Relaxed structures: GaP

One point defect at a time was put into GaP: Ga vacancy; P-on-Ga antisite; Li interstitial. The perfect cell has 32 atoms. Its lattice was held, and the atoms relaxed.

A neutral Ga vacancy in GaP (Fm-3m), 32-atom cell, relaxed in r2SCAN (VASP):
{"group": "Im-3m", "cell": {"a": 10.236}, "sites": [["Ga", "6b", 0, 0, 0.5], ["Ga", "24h", 0, 0.247, 0.247], ["P", "8c", 0.25, 0.25, 0.25], ["P", "12d", 0, 0.25, 0.5], ["P", "12e", 0, 0, 0.2641]]}

A neutral Ga vacancy in GaP (Fm-3m), 32-atom cell, relaxed in PBEsol (Quantum ESPRESSO):
{"group": "Im-3m", "cell": {"a": 10.176}, "sites": [["Ga", "6b", 0, 0, 0.5], ["Ga", "24h", 0, 0.2472, 0.2472], ["P", "8c", 0.25, 0.25, 0.25], ["P", "12d", 0, 0.25, 0.5], ["P", "12e", 0, 0, 0.262]]}

A neutral P-on-Ga antisite in GaP (Fm-3m), 32-atom cell, relaxed in r2SCAN (VASP):
{"group": "Im-3m", "cell": {"a": 10.236}, "sites": [["Ga", "6b", 0, 0, 0.5], ["Ga", "24h", 0, 0.2488, 0.2488], ["P", "2a", 0, 0, 0], ["P", "8c", 0.25, 0.25, 0.25], ["P", "12d", 0, 0.25, 0.5], ["P", "12e", 0, 0, 0.238]]}

A neutral P-on-Ga antisite in GaP (Fm-3m), 32-atom cell, relaxed in PBEsol (Quantum ESPRESSO):
{"group": "Im-3m", "cell": {"a": 10.176}, "sites": [["Ga", "6b", 0, 0, 0.5], ["Ga", "24h", 0, 0.2488, 0.2488], ["P", "2a", 0, 0, 0], ["P", "8c", 0.25, 0.25, 0.25], ["P", "12d", 0, 0.25, 0.5], ["P", "12e", 0, 0, 0.238]]}

A neutral Li interstitial in GaP (Fm-3m), 32-atom cell, relaxed in r2SCAN (VASP):
{"group": "I-43m", "cell": {"a": 10.236}, "sites": [["Ga", "8c", 0.1404, 0.1404, 0.8596], ["Ga", "24g", 0.1222, 0.1222, 0.3723], ["Li", "2a", 0, 0, 0], ["P", "8c", 0.131, 0.131, 0.131], ["P", "24g", 0.1215, 0.3752, 0.3752]]}

A neutral Li interstitial in GaP (Fm-3m), 32-atom cell, relaxed in PBEsol (Quantum ESPRESSO):
{"group": "I-43m", "cell": {"a": 10.176}, "sites": [["Ga", "8c", 0.1388, 0.1388, 0.8612], ["Ga", "24g", 0.123, 0.123, 0.3726], ["Li", "2a", 0, 0, 0], ["P", "8c", 0.1302, 0.1302, 0.1302], ["P", "24g", 0.1211, 0.375, 0.375]]}
